Relaxed structures: HfZr2SnO8

In HfZr2SnO8, every Zr atom was replaced by Ge, Nb or Mo. Each began in the structure of HfZr2SnO8, and the atoms and the lattice relaxed within its symmetry.

HfGe2SnO8 (P-4m2), held on the lattice of HfZr2SnO8, relaxed in PBE (VASP):
{"group": "P-4m2", "cell": {"a": 3.61, "c": 10.693}, "sites": [["Ge", "2e", 0, 0, 0.2519], ["Hf", "1c", 0.5, 0.5, 0.5], ["O", "2g", 0, 0.5, 0.0888], ["O", "2g", 0, 0.5, 0.3316], ["O", "2g", 0, 0.5, 0.5845], ["O", "2g", 0, 0.5, 0.8264], ["Sn", "1b", 0.5, 0.5, 0]]}
